Relaxed structures: In2Ga3AsN4

A uniaxial stress strained In2Ga3AsN4 along [001]. Positive strain is tensile. Indices refer to the conventional cell of the ordered crystal (P1). The atoms and the rest of the lattice relaxed, so that the only stress is the imposed one.

In2Ga3AsN4 (P1), +0.8% uniaxial strain along [001], relaxed in PBEsol:
10
Lattice="2.0128 0.0156 4.5291 0.9229 -5.4038 2.2403 6.03 -0.0134 -0.0096" pbc="T T T"
Ga 0.924 -1.477 0.893
N 2.882 -1.16 1.137
Ga 4.012 -2.671 1.726
N 5.847 -2.206 2.364
Ga 6.62 -3.807 3.283
As 2.825 -3.129 3.734
In 5.932 -0.566 3.838
N 7.934 -0.026 4.531
In 3.94 -5.036 4.94
N 5.962 -4.238 5.094

In2Ga3AsN4 (P1), +1.6% uniaxial strain along [001], relaxed in PBEsol:
10
Lattice="2.0221 0.0148 4.5155 0.9381 -5.3936 2.2295 6.0779 -0.0261 -0.0186" pbc="T T T"
Ga 0.935 -1.476 0.889
N 2.904 -1.163 1.128
Ga 4.048 -2.67 1.717
N 5.894 -2.213 2.348
Ga 6.677 -3.811 3.263
As 2.845 -3.129 3.717
In 5.977 -0.572 3.82
N 7.989 -0.042 4.507
In 3.979 -5.029 4.921
N 6.007 -4.238 5.07

In2Ga3AsN4 (P1), +2.4% uniaxial strain along [001], relaxed in PBEsol:
10
Lattice="2.0318 0.0138 4.5024 0.9528 -5.3838 2.2195 6.1257 -0.0383 -0.0273" pbc="T T T"
Ga 0.944 -1.475 0.884
N 2.927 -1.167 1.119
Ga 4.083 -2.669 1.709
N 5.94 -2.221 2.332
Ga 6.734 -3.815 3.243
As 2.864 -3.13 3.701
In 6.022 -0.577 3.803
N 8.045 -0.057 4.483
In 4.017 -5.023 4.903
N 6.053 -4.238 5.047

In2Ga3AsN4 (P1), +2.4% uniaxial strain along [001], other dimensions held, relaxed in PBEsol:
10
Lattice="2.0517 0.0161 4.5429 0.929 -5.4152 2.2517 6.1257 -0.0002 -0.0006" pbc="T T T"
Ga 0.937 -1.48 0.897
N 2.924 -1.16 1.143
Ga 4.075 -2.666 1.745
N 5.936 -2.201 2.38
Ga 6.725 -3.803 3.306
As 2.859 -3.14 3.748
In 6.037 -0.552 3.861
N 8.066 -0.014 4.548
In 4.009 -5.037 4.962
N 6.05 -4.239 5.119
